Relaxed structures: SnSiO3

One point defect at a time was put into SnSiO3: O vacancy; Sn interstitial; Li interstitial. The perfect cell has 30 atoms. Its lattice was held, and the atoms relaxed.

A neutral O vacancy in SnSiO3 (R-3), 30-atom cell, relaxed in r2SCAN:
29
Lattice="-2.349 1.3562 7.4469 0 -8.1373 0 7.0471 4.0687 0" pbc="T T T"
Si 2.337 -6.766 0.033
Si 2.334 -1.367 0.019
O 2.915 -0.002 0.945
O 0.854 -6.626 0.983
O 3.216 -5.583 0.978
O 0.598 -4.069 0.955
O 5.288 -4.068 0.972
O 3.214 -2.551 0.968
O 0.857 -1.514 0.974
O 5.548 -1.5 0.968
O 5.55 1.501 0.968
Sn 2.346 -4.058 2.197
Sn -0.036 -0.002 2.203
Sn 4.696 -0.008 2.206
Sn 0 -2.717 5.247
Sn 2.355 1.359 5.237
Sn 5.094 -2.711 5.473
O 1.442 -0.137 6.448
O -0.885 -4.246 6.463
O 1.715 -2.713 6.476
O -0.885 -1.182 6.455
O 3.822 -1.203 6.472
O 4.088 1.356 6.453
O 1.439 2.85 6.455
O 3.822 3.915 6.468
Si 2.348 -4.067 7.428
Si 2.347 -1.358 7.426
Si 4.672 -0.001 7.438
Si 4.672 2.713 7.437

A neutral O vacancy in SnSiO3 (R-3), 30-atom cell, relaxed in PBEsol:
29
Lattice="-2.3593 1.3621 7.0328 0 -8.1727 0 7.0778 4.0864 0" pbc="T T T"
Si 2.349 -6.791 0.035
Si 2.344 -1.378 0.018
O 2.919 -0.003 0.944
O 0.86 -6.647 0.985
O 3.236 -5.611 0.983
O 0.598 -4.087 0.952
O 5.305 -4.087 0.974
O 3.233 -2.555 0.973
O 0.864 -1.527 0.977
O 5.577 -1.513 0.967
O 5.576 1.511 0.971
Sn 2.361 -4.072 2.199
Sn -0.039 0.001 2.2
Sn 4.717 -0.023 2.212
Sn 0.001 -2.727 4.832
Sn 2.363 1.365 4.825
Sn 5.124 -2.716 5.074
O -0.892 -4.277 6.035
O -0.894 -1.177 6.028
O 3.834 -1.202 6.046
O 1.443 -0.146 6.024
O 4.115 1.363 6.027
O 1.439 2.869 6.033
O 3.835 3.927 6.043
O 1.728 -2.725 6.056
Si 2.359 -4.086 7.013
Si 2.357 -1.365 7.01
Si 4.692 0 7.019
Si 4.691 2.726 7.021

A neutral Sn interstitial in SnSiO3 (R-3), 30-atom cell, relaxed in r2SCAN:
31
Lattice="-2.349 1.3562 7.4469 0 -8.1373 0 7.0471 4.0687 0" pbc="T T T"
Si 0.044 -5.414 0.024
Si 2.376 -1.362 0.003
Si 0.041 -2.7 0.085
Si 2.375 1.33 0.094
Si 4.74 2.713 0.059
O 3.255 -2.566 0.93
O 3.261 -5.599 1.04
O 0.653 -4.074 1.015
O 5.314 -4.047 1.009
O 5.59 -1.497 0.966
O 2.982 -0.026 1.04
O 0.89 -6.63 1.053
O 0.924 -1.517 1.063
O 5.618 1.513 1.061
Sn 2.468 -4.038 2.219
Sn 4.743 -0.05 2.218
Sn 0.018 0 2.195
Sn 5.595 2.492 4.465
Sn 0.459 -3.721 4.894
Sn 2.354 1.351 5.248
Sn 4.712 -2.687 5.268
O 1.793 -2.784 6.446
O -0.819 -4.28 6.536
O -0.893 -1.155 6.504
O 3.855 -1.188 6.497
O 1.497 -0.148 6.455
O -0.584 1.359 6.533
O 4.149 1.377 6.479
O 1.537 2.812 6.58
O 3.864 3.932 6.565
Si 2.357 -1.368 7.4

A neutral Sn interstitial in SnSiO3 (R-3), 30-atom cell, relaxed in PBEsol:
31
Lattice="-2.3593 1.3621 7.0328 0 -8.1727 0 7.0778 4.0864 0" pbc="T T T"
Si 0.052 -5.435 0.028
Si 2.389 -1.37 0.011
Si 4.77 2.724 0.048
Si 0.052 -2.71 0.122
Si 2.39 1.331 0.08
O 3.286 -2.566 0.946
O 0.91 -6.649 1.048
O 3.288 -5.637 1.024
O 0.659 -4.097 1.032
O 5.336 -4.066 1.009
O 5.628 -1.514 0.964
O 3.001 -0.024 1.036
O 0.942 -1.524 1.092
O 5.639 1.512 1.065
Sn 2.547 -4.079 2.233
Sn 4.765 -0.083 2.222
Sn 0.037 0.03 2.199
Sn 5.458 2.48 4.136
Sn 0.401 -3.666 4.5
Sn 4.73 -2.7 4.84
Sn 2.342 1.35 4.829
O 1.811 -2.791 6.025
O 1.501 -0.158 6.037
O -0.827 -4.301 6.118
O -0.892 -1.175 6.119
O 3.875 -1.184 6.07
O -0.578 1.359 6.111
O 4.176 1.391 6.059
O 1.537 2.842 6.127
O 3.895 3.945 6.161
Si 2.376 -1.377 6.982

A neutral Li interstitial in SnSiO3 (R-3), 30-atom cell, relaxed in r2SCAN:
31
Lattice="-2.349 1.3562 7.4469 0 -8.1373 0 7.0471 4.0687 0" pbc="T T T"
O 0.892 -6.643 0.928
O 3.198 -5.591 0.921
O 0.6 -4.063 0.893
O 5.278 -4.075 0.897
O 3.229 -2.532 0.889
O 0.868 -1.516 0.901
O 5.588 -1.529 0.893
O 2.959 0.025 0.922
O 5.575 1.508 0.897
Sn 2.314 -3.921 2.16
Sn -0.109 -0.1 2.166
Sn 4.841 -0.049 2.167
Li 2.353 1.359 2.327
Sn -0.002 -2.692 5.131
Sn 4.683 -2.725 5.128
Sn 2.368 1.352 5.176
O -0.874 -4.222 6.387
O 1.725 -2.715 6.4
O -0.867 -1.195 6.391
O 3.837 -1.218 6.399
O 1.488 -0.133 6.395
O 4.092 1.348 6.387
O -0.606 1.354 6.387
O 1.48 2.864 6.383
O 3.817 3.916 6.392
Si -0.003 -5.426 7.309
Si 2.337 -4.074 7.374
Si 2.351 -1.359 7.352
Si -0.002 0.017 7.372
Si 4.713 -0.012 7.372
Si 4.698 2.716 7.352

A neutral Li interstitial in SnSiO3 (R-3), 30-atom cell, relaxed in PBEsol:
31
Lattice="-2.3593 1.3621 7.0328 0 -8.1727 0 7.0778 4.0864 0" pbc="T T T"
O 0.9 -6.673 0.912
O 3.209 -5.617 0.905
O 0.599 -4.085 0.909
O 5.294 -4.096 0.913
O 3.246 -2.534 0.908
O 0.876 -1.523 0.915
O 5.62 -1.543 0.91
O 2.97 0.03 0.907
O 5.598 1.519 0.909
Sn 2.328 -3.941 2.175
Sn -0.107 -0.094 2.184
Sn 4.85 -0.049 2.176
Li 2.362 1.367 2.194
Sn 0.005 -2.69 4.717
Sn 4.688 -2.74 4.717
Sn 2.387 1.344 4.812
O -0.6 1.354 5.95
O 1.487 2.887 5.95
O -0.885 -4.241 5.95
O 1.743 -2.724 5.987
O -0.873 -1.199 5.985
O 3.846 -1.214 5.985
O 1.489 -0.147 5.989
O 4.119 1.356 5.986
O 3.833 3.927 5.982
Si -0.005 -5.448 6.86
Si 2.347 -4.09 6.965
Si 2.363 -1.368 6.955
Si -0.005 0.016 6.965
Si 4.735 -0.014 6.965
Si 4.721 2.729 6.956
